Relaxed structures: Rb2KCu3As2

In Rb2KCu3As2, a fraction x of the As atoms was replaced by P. Every composition used one cell of 8 atoms with 2 of these sites, and the atoms and the lattice relaxed.

Rb2KCu3As2 (R-3m), relaxed in PBEsol (VASP):
{"group": "R-3m", "cell": {"a": 5.895, "c": 20.534}, "sites": [["As", "6c", 0, 0, 0.2443], ["Cu", "9d", 0, 0.5, 0.5], ["K", "3a", 0, 0, 0], ["Rb", "6c", 0, 0, 0.4108]]}

Rb2KCu3As2 (R-3m), relaxed in MS1 (VASP):
{"group": "R-3m", "cell": {"a": 6.042, "c": 20.632}, "sites": [["As", "6c", 0, 0, 0.2415], ["Cu", "9d", 0, 0.5, 0.5], ["K", "3a", 0, 0, 0], ["Rb", "6c", 0, 0, 0.4104]]}

Rb2KCu3AsP (R3m), relaxed in PBEsol (VASP):
{"group": "R3m", "cell": {"a": 5.869, "c": 20.204}, "sites": [["As", "3a", 0, 0, 0.2418], ["Cu", "9b", 0.0119, 0.506, 0.4988], ["K", "3a", 0, 0, 0.002], ["P", "3a", 0, 0, 0.7576], ["Rb", "3a", 0, 0, 0.4107], ["Rb", "3a", 0, 0, 0.5914]]}

Rb2KCu3AsP (R3m), relaxed in r2SCAN (VASP):
{"group": "R3m", "cell": {"a": 5.956, "c": 20.291}, "sites": [["As", "3a", 0, 0, 0.24], ["Cu", "9b", 0.0135, 0.5067, 0.499], ["K", "3a", 0, 0, 0.0021], ["P", "3a", 0, 0, 0.7589], ["Rb", "3a", 0, 0, 0.4105], ["Rb", "3a", 0, 0, 0.5915]]}

Rb2KCu3AsP (R3m), relaxed in MS1 (VASP):
{"group": "R3m", "cell": {"a": 5.998, "c": 20.416}, "sites": [["As", "3a", 0, 0, 0.7625], ["Cu", "9b", 0.1765, 0.353, 0.8335], ["K", "3a", 0, 0, 0.9963], ["P", "3a", 0, 0, 0.242], ["Rb", "3a", 0, 0, 0.4088], ["Rb", "3a", 0, 0, 0.59]]}

Rb2KCu3P2 (R-3m), relaxed in PBEsol (VASP):
{"group": "R-3m", "cell": {"a": 5.818, "c": 19.938}, "sites": [["Cu", "9d", 0, 0.5, 0.5], ["K", "3a", 0, 0, 0], ["P", "6c", 0, 0, 0.24], ["Rb", "6c", 0, 0, 0.4085]]}
